Relaxed structures: BaPtTe

In BaPtTe, every Pt atom was replaced by Ru, Sn or Ir. Each began in the structure of BaPtTe, and the atoms and the lattice relaxed within its symmetry.

BaPtTe (P-6m2), relaxed in PBEsol (our DFT code):
{"group": "P-6m2", "cell": {"a": 4.615, "c": 4.566}, "sites": [["Ba", "1a", 0, 0, 0], ["Pt", "1d", "1/3", "2/3", 0.5], ["Te", "1f", "2/3", "1/3", 0.5]]}

BaPtTe (P-6m2), relaxed in N12 (VASP):
{"group": "P-6m2", "cell": {"a": 4.632, "c": 4.557}, "sites": [["Ba", "1a", 0, 0, 0], ["Pt", "1d", "1/3", "2/3", 0.5], ["Te", "1f", "2/3", "1/3", 0.5]]}

BaPtTe (P-6m2), relaxed in optB86b-vdW (VASP):
{"group": "P-6m2", "cell": {"a": 4.671, "c": 4.555}, "sites": [["Ba", "1a", 0, 0, 0], ["Pt", "1d", "1/3", "2/3", 0.5], ["Te", "1f", "2/3", "1/3", 0.5]]}

BaPtTe (P-6m2), relaxed in LDA (SIESTA):
{"group": "P-6m2", "cell": {"a": 4.616, "c": 4.443}, "sites": [["Ba", "1a", 0, 0, 0], ["Pt", "1d", "1/3", "2/3", 0.5], ["Te", "1f", "2/3", "1/3", 0.5]]}

BaRuTe (P-6m2), relaxed in PBEsol (our DFT code):
{"group": "P-6m2", "cell": {"a": 4.447, "c": 4.898}, "sites": [["Ba", "1a", 0, 0, 0], ["Ru", "1d", "1/3", "2/3", 0.5], ["Te", "1f", "2/3", "1/3", 0.5]]}

BaRuTe (P-6m2), relaxed in N12 (VASP):
{"group": "P-6m2", "cell": {"a": 4.45, "c": 4.885}, "sites": [["Ba", "1a", 0, 0, 0], ["Ru", "1d", "1/3", "2/3", 0.5], ["Te", "1f", "2/3", "1/3", 0.5]]}

BaRuTe (P-6m2), relaxed in optB86b-vdW (VASP):
{"group": "P-6m2", "cell": {"a": 4.491, "c": 4.893}, "sites": [["Ba", "1a", 0, 0, 0], ["Ru", "1d", "1/3", "2/3", 0.5], ["Te", "1f", "2/3", "1/3", 0.5]]}

BaRuTe (P-6m2), relaxed in LDA (SIESTA):
{"group": "P-6m2", "cell": {"a": 4.457, "c": 4.758}, "sites": [["Ba", "1a", 0, 0, 0], ["Ru", "1d", "1/3", "2/3", 0.5], ["Te", "1f", "2/3", "1/3", 0.5]]}

BaSnTe (P-6m2), unstable to distortion according to a learned potential, relaxed in PBEsol (our DFT code):
{"group": "P-6m2", "cell": {"a": 5.281, "c": 4.246}, "sites": [["Ba", "1a", 0, 0, 0], ["Sn", "1d", "1/3", "2/3", 0.5], ["Te", "1f", "2/3", "1/3", 0.5]]}

BaSnTe (P-6m2), unstable to distortion according to a learned potential, relaxed in N12 (VASP):
{"group": "P-6m2", "cell": {"a": 5.314, "c": 4.188}, "sites": [["Ba", "1a", 0, 0, 0], ["Sn", "1d", "1/3", "2/3", 0.5], ["Te", "1f", "2/3", "1/3", 0.5]]}

BaSnTe (P-6m2), unstable to distortion according to a learned potential, relaxed in optB86b-vdW (VASP):
{"group": "P-6m2", "cell": {"a": 5.341, "c": 4.249}, "sites": [["Ba", "1a", 0, 0, 0], ["Sn", "1d", "1/3", "2/3", 0.5], ["Te", "1f", "2/3", "1/3", 0.5]]}

BaSnTe (P-6m2), unstable to distortion according to a learned potential, relaxed in LDA (SIESTA) (doubtful: it relaxed to a cell whose proportions differ from the given one's by over 8%):
{"group": "P-6m2", "cell": {"a": 5.288, "c": 4.115}, "sites": [["Ba", "1a", 0, 0, 0], ["Sn", "1d", "1/3", "2/3", 0.5], ["Te", "1f", "2/3", "1/3", 0.5]]}

BaIrTe (P-6m2), relaxed in PBEsol (our DFT code):
{"group": "P-6m2", "cell": {"a": 4.477, "c": 4.797}, "sites": [["Ba", "1a", 0, 0, 0], ["Ir", "1d", "1/3", "2/3", 0.5], ["Te", "1f", "2/3", "1/3", 0.5]]}

BaIrTe (P-6m2), relaxed in N12 (VASP):
{"group": "P-6m2", "cell": {"a": 4.482, "c": 4.79}, "sites": [["Ba", "1a", 0, 0, 0], ["Ir", "1d", "1/3", "2/3", 0.5], ["Te", "1f", "2/3", "1/3", 0.5]]}

BaIrTe (P-6m2), relaxed in optB86b-vdW (VASP):
{"group": "P-6m2", "cell": {"a": 4.527, "c": 4.788}, "sites": [["Ba", "1a", 0, 0, 0], ["Ir", "1d", "1/3", "2/3", 0.5], ["Te", "1f", "2/3", "1/3", 0.5]]}

BaIrTe (P-6m2), relaxed in LDA (SIESTA):
{"group": "P-6m2", "cell": {"a": 4.49, "c": 4.618}, "sites": [["Ba", "1a", 0, 0, 0], ["Ir", "1d", "1/3", "2/3", 0.5], ["Te", "1f", "2/3", "1/3", 0.5]]}
